La2MnCoPb2 (P-4m2)

The starting structure is that of LaFeSi (P4/nmm), with Si replaced by Pb and Fe replaced by equal parts of Mn and Co in one ordered arrangement.

Method
Our DFT code relaxed the cell in PBEsol, with our DFT code's soft PAW datasets, plane waves to 420 eV, Gaussian smearing of 0.1 eV. That geometry also served for LDA (GPAW). A copy was also relaxed with the machine-learned potential MACE-MPA-0 and r2SCAN (our DFT code).

Computing times, on virtual CPUs of a shared Intel Xeon (Granite Rapids) server
Method | k-points | One run
PBEsol (our DFT code) | 8×8×5 | 2 min on 2 CPUs
LDA (GPAW) | 8×8×5 | not given
r2SCAN (our DFT code) | 8×8×5 | 51 s on 6 CPUs
MACE-MPA-0 | n/a | under 1 s on 1 CPU
One run is the wall time to compute the 6-atom cell from scratch, at fixed geometry with those k-points, plus any analysis of its bands, orbitals and charges, which differs between methods.

A machine-learned potential finds that this structure, once disturbed, distorts and gains at least 30 meV per atom. The density of states is a broadened average over interpolated bands, and can be 20% or more from the value at the Fermi level itself. The formation energy's elemental references include antiferromagnetic fcc Mn. Bulk La2MnCoPb2 was computed with parallel spins. At its relaxed geometry under PBEsol, the lower of two antiparallel starts ends within 15 meV per magnetic atom, so the true order is left open.

Properties
Formation energy (eV/atom): PBEsol gives −0.166, MACE-MPA-0 gives −0.211
Spin moment per atom (μB): PBEsol gives 0.75, r2SCAN gives 0.98, LDA gives 0.60
Volume per atom (Å³): PBEsol gives 24.88, MACE-MPA-0 gives 26.71
Density of states at E_F (states/eV per atom): PBEsol gives 0.96, r2SCAN gives 0.68, LDA gives 1.19

It has no band gap in PBEsol.

Stability
At 0 K, MACE-MPA-0 finds it unstable, with imaginary vibration in a supercell of 48 atoms (down to 25i cm⁻¹).

Structure
The crystal is tetragonal (P-4m2). Its primitive cell in POSCAR format:
La2MnCoPb2
1.0
4.6089 0 0
0 4.6089 0
0 0 7.028
Mn Co La Pb
1 1 2 2
Direct
0.5 0.5 0
0 0 0
0.5 0 0.7078
0 0.5 0.2922
0.5 0 0.2155
0 0.5 0.7845